Crystal record: Ir2PdIn2Ga (I4mm)

This crystal was modelled from Ir2PdGa3 (P4/mmm) by replacing 66.7% of the Ga by In in an ordered pattern.

How was it computed?
The geometry is from r2SCAN (our DFT code, 500 eV cutoff) under symmetry constraints. Values from the hybrid HSE06 (our DFT code) and PBEsol (our DFT code) follow a separate relaxation.

Computing times, on virtual CPUs of a shared AMD EPYC server
Method | k-points | One run
r2SCAN (our DFT code) | 7×7×7 | 2.2 min on 1 CPU
PBEsol (our DFT code) | 7×7×7 | 86 s on 1 CPU
SCAN (VASP) | 7×7×7 | not given
MS0 (VASP) | 7×7×7 | not given
HSE06 (our DFT code) | 7×7×7 | 2.4 min on 16 CPUs
One run is the wall time to compute the 12-atom cell from scratch, at fixed geometry with those k-points, plus any analysis of its bands, orbitals and charges, which differs between methods.

HSE06 tends to make a metal's bands too wide and its moments too large, so a GGA is often nearer to measurement. The density of states is a broadened average over interpolated bands, and can be 20% or more from the value at the Fermi level itself.

What does the calculation predict?
Formation energy (eV/atom): r2SCAN gives −0.328, HSE06 gives −0.452, PBEsol gives −0.271
Volume per atom (Å³): r2SCAN gives 16.06, HSE06 gives 16.00, PBEsol gives 15.85
Bulk modulus (GPa): PBEsol gives 183
Density of states within 0.4 eV of E_F (states/eV per atom): r2SCAN gives 0.25, HSE06 gives 0.19, PBEsol gives 0.28
Shear modulus (GPa): PBEsol gives 51
Debye temperature from elasticity (K): PBEsol gives 258

It has no band gap in r2SCAN. It has none in HSE06 either.

What is known of its stability?
At 0 K, r2SCAN finds no imaginary vibration at the zone centre. Its r2SCAN energy of mixing from Ir2PdGa3 and Ir2PdIn3 in the P4/mmm structure is +30 meV/atom.

Where are the atoms?
{"space_group": "I4mm (No. 107)", "abc_angstrom": [4.277, 4.277, 21.075], "angles": [90, 90, 90], "sites": [["In", "2a", 0, 0, 0.252], ["Ga", "2a", 0, 0, 0.7511], ["In", "2a", 0, 0, 0.0861], ["In", "2a", 0, 0, 0.5859], ["Ga", "2a", 0, 0, 0.4074], ["In", "2a", 0, 0, 0.9147], ["Pd", "4b", 0, 0.5, 0.4951], ["Ir", "4b", 0, 0.5, 0.173], ["Ir", "4b", 0, 0.5, 0.3332]]}